Relaxed structures: Sb2SSeI2

One point defect at a time was put into Sb2SSeI2: S-on-Sb antisite (3-fold site); I vacancy (site 1 of 2). The perfect cell has 24 atoms. Its lattice was held, and the atoms relaxed.

A neutral S-on-Sb antisite (3-fold site) in Sb2SSeI2 (Pmn21), 24-atom cell, spin-polarized, relaxed in PBE+D3(BJ) (VASP):
24
Lattice="-8.1639 0 0 0 8.5474 0 4.082 0 -10.2477" pbc="T T T"
S 1.957 3.346 -9.792
S -2.205 3.506 -9.763
Sb -2.12 1.202 -8.929
Sb 2.072 0.932 -8.798
I -0.023 6.527 -8.586
I -4.154 6.457 -8.538
I -4.212 2.336 -6.863
I -0.027 2.342 -6.921
Sb -2.082 5.377 -6.407
Sb 1.988 5.409 -6.399
Se -2.07 7.91 -5.686
Se 1.993 7.932 -5.645
S -4.104 5.115 -4.697
S -0.057 5.126 -4.674
Sb -4.077 7.483 -3.815
Sb -0.053 7.5 -3.776
I -1.956 1.975 -3.53
I -6.017 2.122 -3.285
I -6.146 6.245 -1.808
I -2.096 6.214 -1.798
Sb 0.198 3.149 -1.387
S -3.598 2.931 -0.919
Se -0.049 0.638 -0.527
Se -4.049 0.76 -0.5

A neutral I vacancy (site 1 of 2) in Sb2SSeI2 (Pmn21), 24-atom cell, spin-polarized, relaxed in PBE+D3(BJ) (VASP):
23
Lattice="-8.1639 0 0 0 8.5474 0 4.082 0 -10.2477" pbc="T T T"
S -2.153 3.482 -9.749
S 2.153 3.482 -9.749
Sb -2.275 1.135 -8.908
Sb 2.275 1.135 -8.908
I 0 6.395 -8.51
I -4.082 6.481 -8.52
I 0 2.36 -6.894
Sb -2.013 5.348 -6.418
Sb 2.013 5.348 -6.418
Se -2.046 7.888 -5.673
Se 2.046 7.888 -5.673
S -4.082 5.049 -4.678
S 0 5.104 -4.674
Sb -4.082 7.397 -3.797
Sb 0 7.479 -3.827
I -6.072 2.064 -3.355
I -2.092 2.064 -3.355
I -6.13 6.217 -1.77
I -2.034 6.217 -1.77
Sb 0 3.259 -1.297
Sb -4.082 3.13 -1.206
Se 0 0.66 -0.659
Se -4.082 0.662 -0.291
